Relaxed structures: SnPtS4

One point defect at a time was put into SnPtS4: S vacancy (next to 1 Pt and 2 Sn); S interstitial. The perfect cell has 24 atoms. Its lattice was held, and the atoms relaxed.

A neutral S vacancy (next to 1 Pt and 2 Sn) in SnPtS4 (P2/m), 24-atom cell, relaxed in PBE+D3(BJ) (GPAW):
23
Lattice="-5.2409 0 -6.2168 5.325 0 -6.2868 5.283 -7.2605 -0.035" pbc="T T T"
S 6.614 -7.178 -10.331
S 1.409 -3.616 -10.272
Pt 0.105 -1.786 -9.356
Pt 5.407 -5.445 -9.313
S 4.15 -7.204 -8.444
S 4.15 -3.687 -8.444
S 1.444 -5.445 -7.373
S 1.475 -1.818 -7.403
Sn 10.484 -7.161 -6.268
Sn -0.081 -3.73 -6.198
Sn 5.308 -3.481 -6.233
Sn 0.025 -0.15 -6.198
S 8.739 -5.445 -5.735
S 4.083 -5.445 -5.17
S 3.897 -1.789 -5.065
S -1.386 -1.841 -5.03
S 1.289 -3.713 -4.044
S 1.367 -0.014 -4.02
Pt 5.366 -5.445 -3.162
Pt 0.063 -1.845 -3.104
S 4.066 -3.61 -2.276
S -1.217 -0.021 -2.241
S 1.433 -1.812 -1.151

A neutral S interstitial in SnPtS4 (P2/m), 24-atom cell, relaxed in PBE+D3(BJ) (GPAW):
25
Lattice="-5.2409 0 -6.2168 5.325 0 -6.2868 5.283 -7.2605 -0.035" pbc="T T T"
S 3.93 -5.411 -11.479
S 1.31 -3.537 -10.455
S 1.218 -0.031 -10.31
Pt 5.29 -5.413 -9.502
Pt -0.018 -1.798 -9.407
S 4.013 -3.537 -8.657
S 4.027 -7.239 -8.544
S 1.604 -4.785 -7.695
S 6.67 -5.396 -7.545
S 1.398 -1.723 -7.48
S 2.031 -6.449 -6.72
Sn 5.189 -3.658 -6.377
Sn 5.358 -7.186 -6.328
Sn -0.129 -3.479 -6.288
Sn 5.063 -0.136 -6.281
S 3.897 -5.442 -5.077
S 3.741 -1.883 -5.107
S -1.431 -1.674 -5.128
S 6.637 -7.16 -4.124
S 1.249 -3.597 -4.14
Pt 5.351 -5.321 -3.237
Pt 0.025 -1.755 -3.198
S 4.055 -7.164 -2.32
S 3.922 -3.622 -2.304
S 1.293 -1.936 -1.202
